Relaxed structures: Mo2S3Se

Biaxial strain was applied to Mo2S3Se in the (100) plane. Positive strain is tensile. Indices refer to the conventional cell of the ordered crystal (C2/m). On the hexagonal axes of the simpler crystal in which S and Se aren't told apart, (100) is of the type {0001}. The atoms and the rest of the lattice relaxed, so that the only stress is the imposed one.

Mo2S3Se (C2/m), -0.8% biaxial strain in the (100) plane, relaxed in PBE+D3(BJ) (VASP):
{"group": "C2/m", "cell": {"a": 25.212, "b": 3.154, "c": 5.459, "beta": 102.06}, "sites": [["Mo", "4i", 0.1219, 0, 0.4483], ["Mo", "4i", 0.122, 0.5, 0.9537], ["S", "4i", 0.0582, 0.5, 0.2231], ["S", "4i", 0.0594, 0, 0.7238], ["S", "4i", 0.1854, 0.5, 0.3462], ["Se", "4i", 0.1921, 0, 0.851]]}

Mo2S3Se (C2/m), +0.8% biaxial strain in the (100) plane, relaxed in PBE+D3(BJ) (VASP):
{"group": "C2/m", "cell": {"a": 25.088, "b": 3.205, "c": 5.547, "beta": 102.32}, "sites": [["Mo", "4i", 0.122, 0, 0.4482], ["Mo", "4i", 0.1221, 0.5, 0.9544], ["S", "4i", 0.0585, 0.5, 0.2237], ["S", "4i", 0.0598, 0, 0.7244], ["S", "4i", 0.1852, 0.5, 0.3462], ["Se", "4i", 0.1918, 0, 0.851]]}

Mo2S3Se (C2/m), +1.6% biaxial strain in the (100) plane, relaxed in PBE+D3(BJ) (VASP):
{"group": "C2/m", "cell": {"a": 25.028, "b": 3.231, "c": 5.591, "beta": 102.44}, "sites": [["Mo", "4i", 0.122, 0, 0.448], ["Mo", "4i", 0.1221, 0.5, 0.9545], ["S", "4i", 0.0587, 0.5, 0.2238], ["S", "4i", 0.06, 0, 0.7245], ["S", "4i", 0.1851, 0.5, 0.3459], ["Se", "4i", 0.1916, 0, 0.8508]]}

Mo2S3Se (C2/m), +1.6% biaxial strain in the (100) plane, other dimensions held, relaxed in PBE+D3(BJ) (VASP):
{"group": "C2/m", "cell": {"a": 25.167, "b": 3.231, "c": 5.591, "beta": 102.38}, "sites": [["Mo", "4i", 0.122, 0, 0.448], ["Mo", "4i", 0.1221, 0.5, 0.9545], ["S", "4i", 0.059, 0.5, 0.2241], ["S", "4i", 0.0604, 0, 0.7248], ["S", "4i", 0.1847, 0.5, 0.3455], ["Se", "4i", 0.1913, 0, 0.8505]]}
